Monoclinic In4BSb5 from first principles

In4BSb5 was built from In4GaSb5 (Cm; itself made from InSb by substitution) by replacing Ga by B.

Method
VASP relaxed the cell in PBE, with PBE PAW potentials (B, In_d, Sb), a 520 eV cutoff, Gaussian smearing of 0.1 eV. A copy was also relaxed with the machine-learned potential PET-OMat-S.

Computing times, on virtual CPUs of a shared server
Method | k-points | One run
PBE (VASP) | 7×7×7 | 3.1 min on 8 CPUs
PET-OMat-S | n/a | under 1 s on 1 CPU
One run is the wall time to compute the 10-atom cell from scratch, at fixed geometry with those k-points, plus any analysis of its bands, orbitals and charges, which differs between methods.

The density of states is a broadened average over interpolated bands, and can be 20% or more from the value at the Fermi level itself. The orbitals' densities at the program's own Fermi level add up to more than the PBE density of states. Two such values in three are over 10% too low, and some by half.

Structure
data_In4BSb5
_symmetry_space_group_name_H-M 'Cm'
_symmetry_Int_Tables_number 8
_cell_length_a 14.842
_cell_length_b 4.471
_cell_length_c 11.039
_cell_angle_alpha 90
_cell_angle_beta 118.61
_cell_angle_gamma 90
loop_
_atom_site_label
_atom_site_fract_x
_atom_site_fract_y
_atom_site_fract_z
B1 0.8009 0 0.2057
In1 0.0075 0 0.0088
In2 0.5898 0 0.3891
In3 0.2091 0 0.8258
In4 0.3963 0 0.5776
Sb1 0.7911 0 0.408
Sb2 0.4054 0 0.8416
Sb3 0.9675 0 0.2404
Sb4 0.608 0 0.6578
Sb5 0.2244 0 0.0953

Properties
Property | Method and value
Formation energy (eV/atom) | PBE gives 0.086, PET-OMat-S gives 0.088
Volume per atom (Å³) | PBE gives 32.15, PET-OMat-S gives 32.09
Bulk modulus (GPa) | PET-OMat-S gives 43
Density of states at E_F (states/eV per atom) | PBE gives 0.08

It has no band gap in PBE.

Stability
At 0 K, PET-OMat-S finds no imaginary vibration in a supercell of 80 atoms. In PBE it is unstable against its elements.